Relaxed structures from a DFT study of Cl on P's site in InP (F-43m)

They can include metastable forms and reference structures, such as a clean host or a free molecule. Learned potentials proposed many of the starting structures, and made any amorphous part.

A periodic cell (ClIn27P26, charge +2), relaxed in DD-RSH-CAM:
54
Lattice="-8.8286 0 8.8286 0 8.8286 8.8286 -8.8286 8.8286 0" pbc="T T T"
In -5.882 2.942 2.943
In -2.943 5.889 2.955
In -0.185 3.142 3.127
In -5.71 8.661 3.116
P -4.413 4.405 4.412
P -7.387 7.341 4.425
P -10.306 10.267 4.425
In -2.941 2.953 5.887
In -11.77 5.9 5.883
In -5.87 5.887 5.884
In -0.009 5.889 5.888
In -8.814 8.843 5.917
In -2.94 8.809 5.885
In -5.888 11.768 5.924
P -7.4 4.426 7.338
P -13.231 10.265 7.347
P -10.302 7.363 7.351
P -4.415 7.355 7.364
P -7.349 10.298 7.371
P -10.292 13.233 7.361
In -5.702 3.137 8.641
In -0.166 8.671 8.656
In -8.825 5.929 8.829
In -2.937 5.887 8.816
In -11.738 8.841 8.838
In -5.884 8.83 8.832
In -8.825 11.771 8.83
In -2.983 11.77 8.829
In -5.895 14.684 8.837
P -10.316 4.427 10.256
P -13.231 7.342 10.266
P -7.355 7.363 10.3
Cl -16.175 10.245 10.298
P -10.286 10.298 10.303
P -4.421 10.299 10.298
P -7.352 13.226 10.302
P -13.224 13.252 10.339
P -10.304 16.173 10.331
In -5.887 5.926 11.766
In -8.823 8.831 11.768
In -2.969 8.841 11.76
In -11.732 11.768 11.767
In -8.816 14.685 11.759
P -10.29 7.355 13.238
P -7.357 10.299 13.231
P -10.303 13.256 13.244
P -13.235 16.19 13.244
P -13.225 10.336 13.259
P -16.141 13.253 13.26
In -5.893 8.84 14.679
In -8.827 11.77 14.67
P -10.314 10.339 16.169
P -13.237 13.255 16.18
P -16.149 16.173 16.176

A periodic cell (ClIn27P26, charge +1, net moment 1 μB), relaxed in DD-RSH-CAM:
54
Lattice="-8.8286 0 8.8286 0 8.8286 8.8286 -8.8286 8.8286 0" pbc="T T T"
In -2.96 0.021 2.937
In -5.88 2.951 2.939
In -0.1 3.05 3.037
In -5.721 8.656 3.102
P -4.409 4.412 4.41
P -7.384 7.335 4.431
P -10.304 10.293 4.414
In -5.884 0.024 5.859
In -2.939 2.947 5.882
In -11.772 5.904 5.878
In -5.873 5.882 5.886
In -0.006 5.885 5.878
In -8.829 8.85 5.897
In -2.94 8.819 5.881
In -5.898 11.781 5.899
P -7.379 4.427 7.342
P -10.301 7.366 7.348
P -13.238 10.295 7.345
P -4.413 7.358 7.357
P -7.353 10.301 7.359
P -10.296 13.241 7.353
In -5.786 3.05 8.723
In -0.158 8.672 8.663
In -8.826 5.917 8.821
In -2.942 5.884 8.818
In -5.884 8.834 8.824
In -11.754 8.852 8.818
In -8.829 11.777 8.82
In -2.966 11.785 8.831
In -5.894 14.698 8.825
P -10.304 4.428 10.271
P -13.22 7.338 10.265
P -7.357 7.367 10.295
Cl -16.177 10.125 10.304
P -10.292 10.303 10.296
P -4.419 10.304 10.292
P -7.354 13.234 10.294
P -13.237 13.257 10.314
P -10.316 16.173 10.321
In -11.765 5.884 11.773
In -5.889 5.915 11.763
In -8.827 8.837 11.765
In -11.753 11.781 11.753
In -8.823 14.696 11.755
P -10.294 7.359 13.234
P -7.356 10.307 13.228
P -16.166 13.257 13.244
P -10.306 13.251 13.238
P -13.241 16.195 13.237
P -13.227 10.33 13.253
In -8.82 11.785 14.681
P -10.315 10.338 16.163
P -13.24 13.251 16.172
P -16.158 16.174 16.16

A periodic cell (ClIn27P26), relaxed in DD-RSH-CAM:
54
Lattice="-8.8286 0 8.8286 0 8.8286 8.8286 -8.8286 8.8286 0" pbc="T T T"
In -5.891 5.895 0.008
In -8.814 5.896 2.937
In -2.86 0.12 2.958
In -5.876 2.954 2.95
In -2.874 5.818 2.967
In -5.618 8.482 3.205
P -10.107 10.49 4.227
P -4.386 4.382 4.439
P -7.366 7.278 4.525
In -0.022 5.824 5.819
In -8.842 8.946 5.807
In -8.813 2.995 5.881
In -11.77 5.975 5.884
In -11.766 11.687 5.888
In -5.869 0.12 5.963
In -5.856 5.817 5.953
P -10.335 7.514 7.318
P -7.347 10.329 7.346
P -10.319 13.216 7.334
P -7.398 4.454 7.394
P -4.409 7.374 7.355
P -13.427 10.489 7.545
In -0.265 8.48 8.56
In -11.772 2.994 8.842
In -3.004 5.824 8.805
In -8.889 6.007 8.766
In -11.847 8.946 8.81
In -5.888 8.857 8.829
In -8.832 11.787 8.822
In -6.276 3.064 9.224
P -10.259 4.452 10.258
P -13.13 7.276 10.284
P -7.357 7.386 10.296
Cl -16.181 9.184 10.295
P -10.309 10.329 10.306
P -4.4 10.326 10.292
P -7.352 13.242 10.302
P -13.281 13.293 10.343
P -10.401 16.107 10.319
In -8.426 3.064 11.379
In -5.823 6.021 11.831
In -8.827 8.857 11.766
In -11.769 11.829 11.751
P -10.302 7.375 13.245
P -13.251 10.34 13.231
P -16.138 13.293 13.204
P -7.365 10.326 13.252
P -10.317 13.281 13.26
P -13.199 16.349 13.283
In -11.775 8.864 14.709
In -14.73 11.828 14.715
P -16.165 16.107 16.079
P -10.293 10.333 16.189
P -13.22 13.281 16.167

A periodic cell (ClIn27P26, charge +1, net moment 1 μB), relaxed in DD-RSH-CAM:
54
Lattice="-8.8286 0 8.8286 0 8.8286 8.8286 -8.8286 8.8286 0" pbc="T T T"
In -2.954 2.972 0.025
In -5.883 2.95 2.947
In -2.958 0.042 2.964
In -2.926 5.867 2.968
In -5.705 8.652 3.102
P -4.426 4.415 4.427
P -7.394 7.36 4.432
P -10.302 10.326 4.415
In -2.937 2.952 5.885
In -11.781 5.908 5.893
In -5.889 5.902 5.892
In -0.018 5.867 5.875
In -2.952 8.83 5.892
In -8.849 8.873 5.898
In -5.912 11.8 5.898
P -13.232 10.285 7.348
P -7.398 4.439 7.351
P -10.298 7.368 7.354
P -4.425 7.37 7.374
P -7.357 10.31 7.362
P -10.31 13.247 7.375
In -5.73 3.11 8.669
In -0.155 8.661 8.654
In -2.951 5.899 8.841
In -11.756 8.84 8.836
In -5.894 8.85 8.839
In -8.832 11.778 8.827
In -5.89 14.699 8.832
In -8.852 5.916 8.853
Cl -15.937 10.001 10.067
P -10.298 4.42 10.31
P -13.205 7.317 10.286
P -7.359 7.368 10.302
P -10.296 10.302 10.304
P -4.415 10.312 10.302
P -7.355 13.237 10.301
P -13.244 13.262 10.342
P -10.315 16.192 10.337
In -8.827 2.955 11.775
In -5.911 5.918 11.793
In -8.831 8.831 11.773
In -11.746 11.778 11.766
In -8.82 14.701 11.76
P -7.361 10.303 13.239
P -16.19 13.251 13.243
P -10.307 13.264 13.249
P -13.242 16.198 13.245
P -10.3 7.368 13.252
P -13.237 10.34 13.257
In -5.896 8.842 14.7
In -8.826 11.779 14.686
P -10.315 10.338 16.177
P -13.239 13.245 16.183
P -16.169 16.152 16.156

A periodic cell (ClIn27P26, charge +1, atomic moments summing to 0.5 μB), relaxed in r2SCAN+rVV10:
54
Lattice="-8.8286 0 8.8286 0 8.8286 8.8286 -8.8286 8.8286 0" pbc="T T T"
In -5.887 2.948 2.943
In -2.954 5.891 2.938
In -0.142 3.079 3.082
In -5.725 8.664 3.12
P -4.412 4.411 4.413
P -7.393 7.334 4.432
P -10.321 10.284 4.421
In -2.957 2.937 5.891
In -5.887 5.875 5.887
In -0.004 5.899 5.901
In -8.836 8.846 5.899
In -2.934 8.815 5.895
In -5.909 11.771 5.904
P -7.386 4.418 7.348
P -10.308 7.357 7.348
P -13.25 10.281 7.349
P -10.307 13.238 7.349
P -4.418 7.347 7.355
P -7.364 10.295 7.366
In -5.799 3.034 8.729
In -0.128 8.712 8.699
In -8.832 5.908 8.823
In -2.938 5.887 8.824
In -11.758 8.846 8.819
In -5.89 8.824 8.821
In -8.841 11.775 8.82
In -2.978 11.775 8.831
In -5.902 14.691 8.826
P -10.317 4.422 10.275
P -13.243 7.35 10.264
P -7.367 7.362 10.293
P -10.295 10.295 10.296
P -4.434 10.3 10.294
P -7.362 13.225 10.296
P -13.243 13.251 10.306
P -10.312 16.182 10.323
Cl -16.189 10.229 10.44
In -11.76 11.774 11.748
In -5.9 5.904 11.754
In -8.837 8.826 11.768
In -2.973 8.843 11.761
In -8.831 14.691 11.755
P -10.303 7.346 13.241
P -7.363 10.297 13.225
P -10.313 13.244 13.236
P -13.249 16.18 13.229
P -13.219 10.33 13.271
P -16.176 13.261 13.258
In -5.887 8.842 14.68
In -8.825 11.778 14.68
In -11.78 14.723 14.702
P -10.315 10.342 16.17
P -13.247 13.245 16.174
P -16.154 16.189 16.177
